Relaxed structures: BeSiP2

In BeSiP2, a fraction x of the P atoms was replaced by As. Every composition used one cell of 8 atoms with 4 of these sites, and the atoms and the lattice relaxed.

BeSiP2 (Pmn21), relaxed in PBEsol (VASP):
{"group": "Pmn2_1", "cell": {"a": 3.618, "b": 7.195, "c": 5.082}, "sites": [["Be", "2a", 0, 0.8826, 0.9841], ["P", "2a", 0, 0.1116, 0.2605], ["P", "2a", 0, 0.6364, 0.2395], ["Si", "2a", 0, 0.3626, 0.0159]]}

BeSiP2 (Pmn21), relaxed in SOGGA11 (VASP):
{"group": "Pmn2_1", "cell": {"a": 3.62, "b": 7.197, "c": 5.077}, "sites": [["Be", "2a", 0, 0.8824, 0.9837], ["P", "2a", 0, 0.1126, 0.2594], ["P", "2a", 0, 0.6357, 0.241], ["Si", "2a", 0, 0.3638, 0.0159]]}

BeSiP2 (Pmn21), relaxed in rSCAN (VASP):
{"group": "Pmn2_1", "cell": {"a": 3.622, "b": 7.219, "c": 5.097}, "sites": [["Be", "2a", 0, 0.8829, 0.9838], ["P", "2a", 0, 0.1139, 0.258], ["P", "2a", 0, 0.6345, 0.2422], ["Si", "2a", 0, 0.3634, 0.016]]}

BeSiP2 (Pmn21), relaxed in PBEsol0 (VASP):
{"group": "Pmn2_1", "cell": {"a": 3.598, "b": 7.164, "c": 5.071}, "sites": [["Be", "2a", 0, 0.8826, 0.9841], ["P", "2a", 0, 0.1126, 0.259], ["P", "2a", 0, 0.635, 0.2412], ["Si", "2a", 0, 0.3629, 0.0157]]}

BeSiP2 (Pmn21), relaxed in HSE06 (VASP):
{"group": "Pmn2_1", "cell": {"a": 3.615, "b": 7.204, "c": 5.092}, "sites": [["Be", "2a", 0, 0.8828, 0.9839], ["P", "2a", 0, 0.1131, 0.2585], ["P", "2a", 0, 0.6348, 0.2417], ["Si", "2a", 0, 0.3632, 0.0159]]}

Be2Si2AsP3 (Pm), relaxed in r2SCAN (VASP):
{"group": "Pm", "cell": {"a": 5.15, "b": 3.663, "c": 7.31, "beta": 90.03}, "sites": [["As", "1b", 0.7598, 0.5, 0.9864], ["Be", "1a", 0.9994, 0, 0.9934], ["Be", "1b", 0.4774, 0.5, 0.75], ["P", "1a", 0.2417, 0, 0.2455], ["P", "1a", 0.2575, 0, 0.7569], ["P", "1b", 0.7412, 0.5, 0.5104], ["Si", "1a", 0.0114, 0, 0.512], ["Si", "1b", 0.5116, 0.5, 0.2454]]}

Be2Si2AsP3 (Pm), relaxed in PBEsol (VASP):
{"group": "Pm", "cell": {"a": 5.127, "b": 3.655, "c": 7.278, "beta": 90.02}, "sites": [["As", "1b", 0.7622, 0.5, 0.9837], ["Be", "1a", 0.0012, 0, 0.994], ["Be", "1b", 0.4776, 0.5, 0.7494], ["P", "1a", 0.239, 0, 0.2439], ["P", "1a", 0.2601, 0, 0.7591], ["P", "1b", 0.7384, 0.5, 0.5123], ["Si", "1a", 0.0105, 0, 0.5128], ["Si", "1b", 0.511, 0.5, 0.2448]]}

Be2Si2AsP3 (Pm), relaxed in SOGGA11 (VASP):
{"group": "Pm", "cell": {"a": 5.116, "b": 3.659, "c": 7.282, "beta": 90.0}, "sites": [["As", "1b", 0.7598, 0.5, 0.9845], ["Be", "1a", 0.0035, 0, 0.9945], ["Be", "1b", 0.4771, 0.5, 0.7484], ["P", "1a", 0.2408, 0, 0.2454], ["P", "1a", 0.2588, 0, 0.7575], ["P", "1b", 0.7404, 0.5, 0.5115], ["Si", "1a", 0.0094, 0, 0.5115], ["Si", "1b", 0.5103, 0.5, 0.2467]]}

Be2Si2AsP3 (Pm), relaxed in rSCAN (VASP):
{"group": "Pm", "cell": {"a": 5.143, "b": 3.658, "c": 7.3, "beta": 90.03}, "sites": [["As", "1b", 0.7603, 0.5, 0.9861], ["Be", "1a", 0.9997, 0, 0.9935], ["Be", "1b", 0.4776, 0.5, 0.75], ["P", "1a", 0.2412, 0, 0.2453], ["P", "1a", 0.2579, 0, 0.7571], ["P", "1b", 0.7407, 0.5, 0.5107], ["Si", "1a", 0.0112, 0, 0.5122], ["Si", "1b", 0.5114, 0.5, 0.2453]]}

Be2Si2AsP3 (Pm), relaxed in HSE06 (VASP):
{"group": "Pm", "cell": {"a": 5.138, "b": 3.65, "c": 7.285, "beta": 90.03}, "sites": [["As", "1b", 0.7607, 0.5, 0.9855], ["Be", "1a", 0.9995, 0, 0.9935], ["Be", "1b", 0.4778, 0.5, 0.7501], ["P", "1a", 0.2409, 0, 0.2451], ["P", "1a", 0.2584, 0, 0.7577], ["P", "1b", 0.7404, 0.5, 0.5109], ["Si", "1a", 0.0111, 0, 0.5123], ["Si", "1b", 0.5113, 0.5, 0.2451]]}

Be2Si2As3P (Pm), relaxed in r2SCAN (VASP):
{"group": "Pm", "cell": {"a": 5.279, "b": 3.749, "c": 7.478, "beta": 90.02}, "sites": [["As", "1a", 0.2419, 0, 0.2384], ["As", "1b", 0.7412, 0.5, 0.5176], ["As", "1b", 0.7598, 0.5, 0.9831], ["Be", "1a", 0.9881, 0, 0.9822], ["Be", "1b", 0.4669, 0.5, 0.761], ["P", "1a", 0.2576, 0, 0.7601], ["Si", "1a", 0.0221, 0, 0.5174], ["Si", "1b", 0.5225, 0.5, 0.2401]]}

Be2Si2As3P (Pm), relaxed in PBEsol (VASP):
{"group": "Pm", "cell": {"a": 5.259, "b": 3.742, "c": 7.445, "beta": 90.02}, "sites": [["As", "1a", 0.2388, 0, 0.2362], ["As", "1b", 0.7381, 0.5, 0.5201], ["As", "1b", 0.7627, 0.5, 0.9805], ["Be", "1a", 0.9892, 0, 0.9822], ["Be", "1b", 0.4666, 0.5, 0.761], ["P", "1a", 0.2606, 0, 0.7623], ["Si", "1a", 0.0217, 0, 0.5184], ["Si", "1b", 0.5224, 0.5, 0.2393]]}

Be2Si2As3P (Pm), relaxed in SOGGA11 (VASP):
{"group": "Pm", "cell": {"a": 5.251, "b": 3.746, "c": 7.438, "beta": 90.01}, "sites": [["As", "1a", 0.2397, 0, 0.2365], ["As", "1b", 0.7392, 0.5, 0.5205], ["As", "1b", 0.762, 0.5, 0.9808], ["Be", "1a", 0.989, 0, 0.9822], ["Be", "1b", 0.4646, 0.5, 0.7609], ["P", "1a", 0.2605, 0, 0.7612], ["Si", "1a", 0.022, 0, 0.5175], ["Si", "1b", 0.523, 0.5, 0.2404]]}

Be2Si2As3P (Pm), relaxed in rSCAN (VASP):
{"group": "Pm", "cell": {"a": 5.274, "b": 3.746, "c": 7.471, "beta": 90.02}, "sites": [["As", "1a", 0.2415, 0, 0.2382], ["As", "1b", 0.7408, 0.5, 0.5179], ["As", "1b", 0.7601, 0.5, 0.9828], ["Be", "1a", 0.9884, 0, 0.9821], ["Be", "1b", 0.4669, 0.5, 0.7611], ["P", "1a", 0.2579, 0, 0.7604], ["Si", "1a", 0.022, 0, 0.5176], ["Si", "1b", 0.5224, 0.5, 0.2399]]}

Be2Si2As3P (Pm), relaxed in HSE06 (VASP):
{"group": "Pm", "cell": {"a": 5.265, "b": 3.737, "c": 7.45, "beta": 90.02}, "sites": [["As", "1a", 0.2411, 0, 0.2382], ["As", "1b", 0.7404, 0.5, 0.5179], ["As", "1b", 0.7605, 0.5, 0.9822], ["Be", "1a", 0.9886, 0, 0.9827], ["Be", "1b", 0.4675, 0.5, 0.7607], ["P", "1a", 0.2584, 0, 0.761], ["Si", "1a", 0.0216, 0, 0.5177], ["Si", "1b", 0.522, 0.5, 0.2398]]}

BeSiAs2 (Pmn21), relaxed in r2SCAN (VASP):
{"group": "Pmn2_1", "cell": {"a": 3.788, "b": 7.557, "c": 5.327}, "sites": [["As", "2a", 0, 0.1123, 0.2601], ["As", "2a", 0, 0.6378, 0.2404], ["Be", "2a", 0, 0.8848, 0.9821], ["Si", "2a", 0, 0.3644, 0.0174]]}

BeSiAs2 (Pmn21), relaxed in PBEsol (VASP):
{"group": "Pmn2_1", "cell": {"a": 3.783, "b": 7.527, "c": 5.308}, "sites": [["As", "2a", 0, 0.1099, 0.263], ["As", "2a", 0, 0.6399, 0.2375], ["Be", "2a", 0, 0.8845, 0.9825], ["Si", "2a", 0, 0.3636, 0.017]]}

BeSiAs2 (Pmn21), relaxed in SOGGA11 (VASP):
{"group": "Pmn2_1", "cell": {"a": 3.786, "b": 7.522, "c": 5.298}, "sites": [["As", "2a", 0, 0.1107, 0.2623], ["As", "2a", 0, 0.6396, 0.2387], ["Be", "2a", 0, 0.8842, 0.9819], ["Si", "2a", 0, 0.3647, 0.0171]]}

BeSiAs2 (Pmn21), relaxed in rSCAN (VASP):
{"group": "Pmn2_1", "cell": {"a": 3.786, "b": 7.551, "c": 5.323}, "sites": [["As", "2a", 0, 0.112, 0.2605], ["As", "2a", 0, 0.6381, 0.24], ["Be", "2a", 0, 0.8848, 0.9822], ["Si", "2a", 0, 0.3643, 0.0173]]}

BeSiAs2 (Pmn21), relaxed in PBEsol0 (VASP):
{"group": "Pmn2_1", "cell": {"a": 3.75, "b": 7.475, "c": 5.284}, "sites": [["As", "2a", 0, 0.111, 0.2611], ["As", "2a", 0, 0.6381, 0.2394], ["Be", "2a", 0, 0.8841, 0.9829], ["Si", "2a", 0, 0.3639, 0.0166]]}

BeSiAs2 (Pmn21), relaxed in HSE06 (VASP):
{"group": "Pmn2_1", "cell": {"a": 3.775, "b": 7.53, "c": 5.313}, "sites": [["As", "2a", 0, 0.1113, 0.2608], ["As", "2a", 0, 0.638, 0.2397], ["Be", "2a", 0, 0.8844, 0.9826], ["Si", "2a", 0, 0.3641, 0.0169]]}
